Relaxed structures: Ti4TaGe3

One point defect at a time was put into Ti4TaGe3: Ti vacancy; Ge vacancy (next to 2 Ta and 8 Ti); Ta vacancy. The perfect cell has 32 atoms. Its lattice was held, and the atoms relaxed.

Ti4TaGe3 (I4/mcm), relaxed in r2SCAN:
{"group": "I4/mcm", "cell": {"a": 9.993, "c": 5.17}, "sites": [["Ge", "4a", 0, 0, 0.25], ["Ge", "8h", 0.1654, 0.3346, 0], ["Ta", "4b", 0, 0.5, 0.25], ["Ti", "16k", 0.0766, 0.2215, 0.5]]}

Ti4TaGe3 (I4/mcm), relaxed in PBEsol:
{"group": "I4/mcm", "cell": {"a": 9.942, "c": 5.107}, "sites": [["Ge", "4a", 0, 0, 0.25], ["Ge", "8h", 0.1661, 0.3339, 0], ["Ta", "4b", 0, 0.5, 0.25], ["Ti", "16k", 0.0761, 0.2212, 0.5]]}

A neutral Ti vacancy in Ti4TaGe3 (I4/mcm), 32-atom cell, relaxed in r2SCAN:
31
Lattice="-4.9963 4.9963 2.5849 4.9963 4.9963 2.5849 0 0 -10.3396" pbc="T T T"
Ge -0.004 0.027 -9.037
Ge -1.64 3.366 -7.76
Ti 2.704 4.147 -7.754
Ge 0.038 0.043 -6.49
Ta 0.017 5.02 -6.448
Ti -0.728 2.226 -5.21
Ti -2.779 4.174 -5.207
Ti 2.77 5.762 -5.176
Ge -1.685 6.608 -5.182
Ti 0.753 7.767 -5.175
Ge 1.702 3.361 -5.086
Ta 0.002 4.999 -3.885
Ti 0.748 2.205 -2.569
Ge -1.668 3.346 -2.587
Ti 2.8 4.233 -2.589
Ti -2.78 5.769 -2.583
Ge 1.67 6.631 -2.573
Ti -0.74 7.775 -2.587
Ta -0.021 5.016 -1.298
Ge 1.678 3.379 -0.083
Ti -2.795 4.213 0.025
Ti 2.782 5.766 0.006
Ge -1.675 6.646 0.002
Ti 0.748 7.777 0.006
Ti -0.73 2.246 0.059
Ta -0.008 5.033 1.288
Ge 4.962 4.982 1.308
Ge 0.002 9.989 1.294
Ti -2.82 5.791 2.583
Ge 1.688 6.628 2.57
Ti -0.755 7.75 2.591

A neutral Ti vacancy in Ti4TaGe3 (I4/mcm), 32-atom cell, relaxed in PBEsol:
31
Lattice="-4.9709 4.9709 2.5537 4.9709 4.9709 2.5537 0 0 -10.2147" pbc="T T T"
Ge -0.003 0.037 -8.927
Ge -1.636 3.334 -7.666
Ti 2.698 4.131 -7.657
Ge 0.042 0.051 -6.413
Ta 0.012 4.995 -6.369
Ti -0.723 2.213 -5.136
Ti -2.765 4.152 -5.146
Ti 2.752 5.726 -5.111
Ge -1.699 6.578 -5.117
Ti 0.741 7.729 -5.11
Ge 1.698 3.335 -5.025
Ta -0.001 4.972 -3.839
Ge -1.666 3.319 -2.555
Ti 2.794 4.217 -2.561
Ti -0.732 7.747 -2.558
Ti 0.737 2.19 -2.538
Ti -2.76 5.735 -2.549
Ge 1.666 6.601 -2.541
Ta -0.021 4.986 -1.279
Ge 1.68 3.356 -0.083
Ti -0.722 2.235 0.045
Ti -2.783 4.198 0.028
Ti 2.775 5.734 0.003
Ge -1.675 6.622 -0.001
Ti 0.74 7.738 0.004
Ta -0.011 5.006 1.271
Ge 4.937 4.956 1.294
Ge 0.005 9.936 1.277
Ti -2.802 5.755 2.55
Ge 1.685 6.601 2.537
Ti -0.748 7.714 2.562

A neutral Ge vacancy (next to 2 Ta and 8 Ti) in Ti4TaGe3 (I4/mcm), 32-atom cell, relaxed in r2SCAN:
31
Lattice="-4.9963 4.9963 2.5849 4.9963 4.9963 2.5849 0 0 -10.3396" pbc="T T T"
Ti 0.784 2.217 -7.756
Ge -1.599 3.399 -7.803
Ti 2.73 4.268 -7.731
Ge 4.968 5.02 -6.453
Ta 0.124 5.133 -6.478
Ti -0.766 2.21 -5.163
Ge 1.659 3.347 -5.165
Ti -2.77 4.234 -5.19
Ge -1.648 6.68 -5.164
Ti 2.795 5.786 -5.098
Ti 0.779 7.812 -5.099
Ge -4.981 5.006 -3.879
Ta -0.014 4.991 -3.893
Ti 0.746 2.185 -2.584
Ti 2.776 4.207 -2.604
Ti -2.783 5.758 -2.579
Ge 1.642 6.633 -2.581
Ti -0.769 7.775 -2.573
Ge -1.675 3.316 -2.539
Ta -0.006 4.982 -1.275
Ti 2.792 5.733 -0.071
Ti 0.748 7.763 -0.068
Ti -0.848 2.178 -0.007
Ge 1.634 3.317 0
Ti -2.828 4.132 0.012
Ge -1.684 6.611 -0.003
Ge 4.963 4.964 1.292
Ta 0.132 5.126 1.312
Ge 0.012 9.95 1.284
Ti -2.81 5.761 2.572
Ti -0.766 7.727 2.567

A neutral Ge vacancy (next to 2 Ta and 8 Ti) in Ti4TaGe3 (I4/mcm), 32-atom cell, relaxed in PBEsol:
31
Lattice="-4.9709 4.9709 2.5537 4.9709 4.9709 2.5537 0 0 -10.2147" pbc="T T T"
Ti 0.775 2.206 -7.664
Ge -1.604 3.366 -7.703
Ti 2.71 4.257 -7.641
Ge 4.942 4.996 -6.378
Ta 0.098 5.086 -6.403
Ti -0.754 2.198 -5.1
Ge 1.66 3.324 -5.102
Ti -2.76 4.22 -5.129
Ge -1.647 6.66 -5.099
Ti 2.783 5.752 -5.036
Ti 0.772 7.774 -5.037
Ge -4.952 4.983 -3.831
Ta -0.008 4.972 -3.849
Ti 0.737 2.174 -2.551
Ti 2.771 4.194 -2.568
Ge -1.667 3.3 -2.516
Ti -2.767 5.726 -2.548
Ge 1.646 6.61 -2.548
Ti -0.755 7.744 -2.54
Ta -0.001 4.96 -1.259
Ti 2.783 5.705 -0.07
Ti 0.745 7.727 -0.065
Ti -0.842 2.167 -0.011
Ge 1.638 3.295 0
Ti -2.811 4.113 0.013
Ge -1.682 6.587 -0.006
Ge 4.938 4.938 1.276
Ta 0.106 5.074 1.298
Ge 0.016 9.901 1.271
Ti -2.796 5.725 2.541
Ti -0.753 7.684 2.537

A neutral Ta vacancy in Ti4TaGe3 (I4/mcm), 32-atom cell, relaxed in r2SCAN:
{"group": "C2", "cell": {"a": 11.251, "b": 9.993, "c": 10.34, "beta": 117.36}, "sites": [["Ge", "2a", 0, 0.0018, 0], ["Ge", "2b", 0, 0.9988, 0.5], ["Ge", "4c", 0.0012, 0.9999, 0.7505], ["Ge", "4c", 0.1614, 0.6615, 0.2092], ["Ge", "4c", 0.1625, 0.337, 0.4644], ["Ge", "4c", 0.1627, 0.338, 0.9509], ["Ge", "4c", 0.1641, 0.6637, 0.7023], ["Ta", "2a", 0, 0.4989, 0], ["Ta", "4c", 0.0003, 0.4999, 0.2678], ["Ti", "4c", 0.0776, 0.2221, 0.164], ["Ti", "4c", 0.078, 0.7788, 0.9159], ["Ti", "4c", 0.078, 0.7798, 0.4116], ["Ti", "4c", 0.0786, 0.2194, 0.665], ["Ti", "4c", 0.2184, 0.9214, 0.2323], ["Ti", "4c", 0.2195, 0.0778, 0.4859], ["Ti", "4c", 0.2221, 0.9218, 0.7363], ["Ti", "4c", 0.2224, 0.079, 0.9851]]}

A neutral Ta vacancy in Ti4TaGe3 (I4/mcm), 32-atom cell, relaxed in PBEsol:
{"group": "C2", "cell": {"a": 11.177, "b": 9.942, "c": 10.215, "beta": 117.19}, "sites": [["Ge", "2a", 0, 0.9989, 0], ["Ge", "2b", 0, 0.0018, 0.5], ["Ge", "4c", 0.0015, 0.9999, 0.2507], ["Ge", "4c", 0.1616, 0.6618, 0.7099], ["Ge", "4c", 0.163, 0.3364, 0.9649], ["Ge", "4c", 0.1632, 0.3377, 0.451], ["Ge", "4c", 0.1648, 0.6643, 0.2019], ["Ta", "2b", 0, 0.499, 0.5], ["Ta", "4c", 0.0001, 0.4998, 0.2312], ["Ti", "4c", 0.077, 0.2221, 0.6641], ["Ti", "4c", 0.0775, 0.7788, 0.4153], ["Ti", "4c", 0.0778, 0.7803, 0.9114], ["Ti", "4c", 0.0785, 0.219, 0.1651], ["Ti", "4c", 0.2179, 0.9216, 0.7322], ["Ti", "4c", 0.219, 0.0774, 0.9856], ["Ti", "4c", 0.2222, 0.9223, 0.2358], ["Ti", "4c", 0.2226, 0.0786, 0.4856]]}
